Trigonal Sr4Pb4S4TeSe3 from first principles

This crystal was built from SrCaSSe (R3m) by replacing Ca by Pb, then replacing 25% of the Se by Te in an ordered pattern.

How was it computed?
VASP relaxed the cell in HSE06, with PBE PAW potentials (S, Se, Sr_sv, Te_GW, Pb_d), a 450 eV cutoff, Gaussian smearing of 0.02 eV, 25% exact exchange screened at 0.2 1/Å, and energies, forces and stresses corrected to twice the k-points along each axis by r2SCAN's change. A copy was also relaxed with r2SCAN (VASP).

Computing times, on virtual CPUs of a shared Intel Xeon server
Method | k-points | One run
HSE06 (VASP) | 2×2×2 | 3.8 min on 12 CPUs
r2SCAN (VASP) | 4×4×4 | 3.8 min on 6 CPUs
mBJ (VASP) | 4×4×4 | 7.3 min on 2 CPUs
OFR2 (VASP) | 4×4×4 | 5.7 min on 2 CPUs
LC-ωPBE (VASP) | 2×2×2 | 4.2 min on 12 CPUs
One run is the wall time to compute the 16-atom cell from scratch, at fixed geometry with those k-points, plus any analysis of its bands, orbitals and charges, which differs between methods. Semilocal runs correct the energies, forces and stresses of HSE06 (VASP) for a coarse k-mesh, and a single run's time leaves them out.

Spin-orbit coupling is left out of the properties listed below, though the crystal holds Pb and Te. The formation energy's elemental references include the S8 molecule. The HSE06 k-mesh is coarse, which can put its gap about 0.05 eV off.

Where are the atoms?
The crystal is trigonal, R3m (No. 160, hexagonal axes), with a = 8.723 Å, c = 21.453 Å. Its sites are S 3a (0, 0, 0.7440), 9b (0.1670, 0.3340, 0.0789); Pb 9b (0.3411, 0.1705, 0.1604), 3a (0, 0, 0.4954); Te 3a (0, 0, 0.2436); Se 9b (0.5002, 0.0003, 0.2460); Sr 3a (0, 0, 0.0015), 9b (0.5027, 0.0054, 0.0033).

What is known of its stability?
At 0 K, the machine-learned potential MACE-MPA-0 finds no imaginary vibration at the zone centre. Its HSE06 energy of mixing from SrPbSSe and SrPbSTe in the R3m structure is +9 meV/atom.

What does the calculation predict?
Method | Band gap (eV) | Formation energy (eV/atom) | Volume per atom (Å³)
HSE06 | 2.28 | −1.373 | 29.45
r2SCAN | 2.01 | −1.487 | 29.58

In HSE06 the gap is direct in this ordered cell; the valence edge is mainly S p, Se p and Pb s. LC-ωPBE typically makes a semiconductor's gap 4.5 eV too wide. The hybrid LC-ωPBE in the program VASP disagrees on the band gap, giving 6.46 eV.